Relaxed structures: HfSSe

Sheets with different numbers of (0001) layers were taken from layered HfSSe, stacked as in the bulk. Each sheet stands free in vacuum, and its atoms and in-plane lattice relaxed.

HfSSe (P63mc), relaxed in PBE+D3(BJ) (GPAW):
{"group": "P6_3mc", "cell": {"a": 3.571, "c": 12.352}, "sites": [["Hf", "2b", "1/3", "2/3", 0.7563], ["S", "2b", "1/3", "2/3", 0.378], ["Se", "2b", "1/3", "2/3", 0.1158]]}

A sheet of HfSSe (P63mc), 1 layer, relaxed in PBE+D3(BJ) (GPAW):
3
Lattice="3.5738 0 0 -1.7869 3.095 0 0 0 16.2393" pbc="T T F"
Se 0 2.063 6.493
Hf 1.787 1.032 8.235
S 0 2.063 9.747

A sheet of HfSSe (P63mc), 2 layers, relaxed in PBE+D3(BJ) (GPAW):
6
Lattice="3.5714 0 0 -1.7857 3.0929 0 0 0 22.433" pbc="T T F"
Se 0 2.062 6.46
Hf 1.786 1.031 8.2
S 0 2.062 9.71
Se 1.786 1.031 12.724
Hf 0 2.062 14.463
S 1.786 1.031 15.975

A sheet of HfSSe (P63mc), 3 layers, relaxed in PBE+D3(BJ) (GPAW):
9
Lattice="3.5705 0 0 -1.7852 3.0921 0 0 0 28.6266" pbc="T T F"
Se 0 2.061 6.425
Hf 1.785 1.031 8.166
S 0 2.061 9.676
Se 1.785 1.031 12.692
Hf 0 2.061 14.429
S 1.785 1.031 15.938
Se 0 2.061 18.951
Hf 1.785 1.031 20.689
S 0 2.061 22.203
